Relaxed structures: Cu2Ga2Te3S

In Cu2Ga2Te3S, every Ga atom was replaced by B, Al, Fe or In. Each began in the structure of Cu2Ga2Te3S, and the atoms and the lattice relaxed within its symmetry.

Cu2Ga2Te3S (C2), relaxed in PBEsol (our DFT code):
{"group": "C2", "cell": {"a": 12.873, "b": 5.816, "c": 5.803, "beta": 116.09}, "sites": [["Cu", "4c", 0.1128, 0.851, 0.8349], ["Ga", "4c", 0.1195, 0.3966, 0.3869], ["S", "2b", 0, 0.63, 0.5], ["Te", "2a", 0, 0.1168, 0], ["Te", "4c", 0.2496, 0.129, 0.769]]}

Cu2Ga2Te3S (C2), relaxed in MN15 (VASP):
{"group": "C2", "cell": {"a": 12.859, "b": 5.909, "c": 5.86, "beta": 116.17}, "sites": [["Cu", "4c", 0.1123, 0.852, 0.833], ["Ga", "4c", 0.1199, 0.3952, 0.3866], ["S", "2b", 0, 0.6144, 0.5], ["Te", "2a", 0, 0.1292, 0], ["Te", "4c", 0.2498, 0.631, 0.2404]]}

Cu2B2Te3S (C2), relaxed in HSE06 (our DFT code):
{"group": "C2", "cell": {"a": 11.35, "b": 5.646, "c": 5.467, "beta": 116.59}, "sites": [["B", "4c", 0.1161, 0.396, 0.3924], ["Cu", "4c", 0.1117, 0.8473, 0.8402], ["S", "2b", 0, 0.5723, 0.5], ["Te", "2a", 0, 0.1812, 0], ["Te", "4c", 0.2496, 0.1299, 0.7141]]}

Cu2Al2Te3S (C2), held on the lattice of Cu2Ga2Te3S, relaxed in PBEsol (our DFT code):
{"group": "C2", "cell": {"a": 12.872, "b": 5.815, "c": 5.803, "beta": 116.09}, "sites": [["Al", "4c", 0.1179, 0.3985, 0.3869], ["Cu", "4c", 0.1134, 0.8499, 0.836], ["S", "2b", 0, 0.6258, 0.5], ["Te", "2a", 0, 0.1191, 0], ["Te", "4c", 0.2495, 0.1291, 0.7647]]}

Cu2Al2Te3S (C2), held on the lattice of Cu2Ga2Te3S, relaxed in HSE06 (our DFT code):
{"group": "C2", "cell": {"a": 12.945, "b": 5.909, "c": 5.877, "beta": 116.11}, "sites": [["Al", "4c", 0.1179, 0.3967, 0.3868], ["Cu", "4c", 0.1142, 0.8513, 0.838], ["S", "2b", 0, 0.6149, 0.5], ["Te", "2a", 0, 0.1293, 0], ["Te", "4c", 0.2498, 0.1298, 0.7565]]}
